Relaxed structures: CaPt4P2

One point defect at a time was put into CaPt4P2: P vacancy; Pt vacancy; Ca-on-Pt antisite. The perfect cell has 28 atoms. Its lattice was held, and the atoms relaxed.

CaPt4P2 (P42/mnm), relaxed in r2SCAN:
{"group": "P4_2/mnm", "cell": {"a": 7.832, "c": 3.69}, "sites": [["Ca", "2a", 0, 0, 0], ["P", "4f", 0.2294, 0.7706, 0.5], ["Pt", "8i", 0.0657, 0.3125, 0.5]]}

CaPt4P2 (P42/mnm), relaxed in PBEsol:
{"group": "P4_2/mnm", "cell": {"a": 7.753, "c": 3.702}, "sites": [["Ca", "2a", 0, 0, 0], ["P", "4f", 0.2285, 0.7715, 0.5], ["Pt", "8i", 0.0681, 0.3154, 0.5]]}

A neutral P vacancy in CaPt4P2 (P42/mnm), 28-atom cell, relaxed in r2SCAN:
{"group": "Amm2", "cell": {"a": 7.379, "b": 11.076, "c": 11.076}, "sites": [["Ca", "2a", 0, 0, 0.0218], ["Ca", "2b", 0.5, 0, 0.9989], ["Ca", "4c", 0.2412, 0, 0.484], ["P", "2a", 0, 0, 0.7335], ["P", "2b", 0.5, 0, 0.2663], ["P", "2b", 0.5, 0, 0.73], ["P", "8f", 0.2478, 0.2293, 0.0014], ["Pt", "4d", 0, 0.1967, 0.6224], ["Pt", "4d", 0, 0.203, 0.3731], ["Pt", "4e", 0.5, 0.1814, 0.6228], ["Pt", "4e", 0.5, 0.1969, 0.3815], ["Pt", "8f", 0.2514, 0.1225, 0.8054], ["Pt", "8f", 0.2622, 0.126, 0.196]]}

A neutral P vacancy in CaPt4P2 (P42/mnm), 28-atom cell, relaxed in PBEsol:
{"group": "Amm2", "cell": {"a": 7.404, "b": 10.964, "c": 10.964}, "sites": [["Ca", "2a", 0, 0, 0.02], ["Ca", "2b", 0.5, 0, 0.9992], ["Ca", "4c", 0.2412, 0, 0.485], ["P", "2a", 0, 0, 0.7324], ["P", "2b", 0.5, 0, 0.2668], ["P", "2b", 0.5, 0, 0.7293], ["P", "8f", 0.2483, 0.2287, 0.0014], ["Pt", "4d", 0, 0.1977, 0.623], ["Pt", "4d", 0, 0.2025, 0.3728], ["Pt", "4e", 0.5, 0.1855, 0.6233], ["Pt", "4e", 0.5, 0.1974, 0.38], ["Pt", "8f", 0.2513, 0.1232, 0.804], ["Pt", "8f", 0.2584, 0.1256, 0.1978]]}

A neutral Pt vacancy in CaPt4P2 (P42/mnm), 28-atom cell, relaxed in r2SCAN:
27
Lattice="0 0 7.3792 7.832 0 0 0 7.832 0" pbc="T T T"
Ca 7.806 0.101 0
Pt 4.568 1.22 0
P 2.097 2.195 0
Pt 6.245 3.35 0
P 5.696 5.644 0
Pt 3.262 6.409 0
Pt 7.591 5.284 1.489
Pt 2.446 0.662 1.838
Pt 0.469 2.547 1.839
Ca 3.805 3.865 1.795
P 1.843 6.118 1.826
Pt 5.431 7.088 1.842
P 6.027 1.793 1.861
Pt 4.573 1.384 3.69
P 2.063 2.147 3.69
Pt 6.345 3.581 3.69
Pt 1.535 4.469 3.69
P 5.506 5.687 3.69
Pt 3.298 6.566 3.69
Ca 7.817 7.73 3.69
Pt 2.446 0.662 5.541
P 6.027 1.793 5.518
Pt 0.469 2.547 5.541
Pt 5.431 7.088 5.537
Ca 3.805 3.865 5.584
P 1.843 6.118 5.553
Pt 7.591 5.284 5.89

A neutral Pt vacancy in CaPt4P2 (P42/mnm), 28-atom cell, relaxed in PBEsol:
27
Lattice="0 0 7.4038 7.7529 0 0 0 7.7529 0" pbc="T T T"
Ca 7.744 0.037 0
Pt 4.417 1.313 0
P 2.088 2.146 0
Pt 6.257 3.315 0
P 5.651 5.61 0
Pt 3.201 6.287 0
Pt 7.357 5.222 1.735
Pt 2.403 0.585 1.84
Pt 0.542 2.561 1.812
Ca 3.82 3.861 1.813
P 1.779 6.02 1.849
Pt 5.358 7.118 1.828
P 5.973 1.774 1.853
Pt 4.455 1.365 3.702
P 2.115 2.108 3.702
Pt 6.287 3.413 3.702
Pt 1.536 4.421 3.702
P 5.581 5.651 3.702
Pt 3.33 6.444 3.702
Ca 7.738 7.745 3.702
Pt 2.403 0.585 5.564
P 5.973 1.774 5.55
Pt 0.542 2.561 5.591
Ca 3.82 3.861 5.591
P 1.779 6.02 5.555
Pt 5.358 7.118 5.576
Pt 7.357 5.222 5.669

A neutral Ca-on-Pt antisite in CaPt4P2 (P42/mnm), 28-atom cell, relaxed in r2SCAN:
28
Lattice="0 0 7.3792 7.832 0 0 0 7.832 0" pbc="T T T"
Ca 0.033 0.175 0
Pt 4.64 1.089 0
P 2.501 2.084 0
Pt 6.218 3.317 0
Ca 1.029 4.297 0
P 6.136 5.586 0
Pt 3.048 6.483 0
Pt 5.322 6.937 1.732
P 5.985 1.724 1.83
Ca 3.95 3.979 1.776
Pt 2.466 0.751 1.862
P 1.839 6.224 1.934
Pt 0.295 2.445 2.164
Pt 7.543 5.452 2.159
Ca 7.729 0.034 3.69
Pt 4.649 1.266 3.69
P 2.239 2.171 3.69
Pt 6.133 3.563 3.69
Pt 1.736 4.368 3.69
P 5.461 5.703 3.69
Pt 3.298 6.656 3.69
Pt 0.295 2.445 5.215
Pt 7.543 5.452 5.22
P 1.839 6.224 5.445
Pt 2.466 0.751 5.517
P 5.985 1.724 5.549
Ca 3.95 3.979 5.604
Pt 5.322 6.937 5.647

A neutral Ca-on-Pt antisite in CaPt4P2 (P42/mnm), 28-atom cell, relaxed in PBEsol:
28
Lattice="0 0 7.4038 7.7529 0 0 0 7.7529 0" pbc="T T T"
Ca 0.021 0.167 0
Pt 4.569 1.105 0
P 2.428 2.073 0
Pt 6.211 3.274 0
Ca 1.063 4.3 0
P 5.971 5.545 0
Pt 3.068 6.401 0
P 5.928 1.701 1.843
Ca 3.914 3.928 1.786
Pt 5.293 6.937 1.758
Pt 2.434 0.725 1.856
P 1.81 6.155 1.939
Pt 0.327 2.456 2.136
Pt 7.416 5.32 2.116
Ca 7.678 0.01 3.702
Pt 4.566 1.253 3.702
P 2.201 2.137 3.702
Pt 6.083 3.486 3.702
Pt 1.712 4.361 3.702
P 5.44 5.658 3.702
Pt 3.285 6.573 3.702
Pt 0.327 2.456 5.267
Pt 7.416 5.32 5.288
Pt 2.434 0.725 5.547
P 1.81 6.155 5.464
P 5.928 1.701 5.561
Ca 3.914 3.928 5.618
Pt 5.293 6.937 5.646
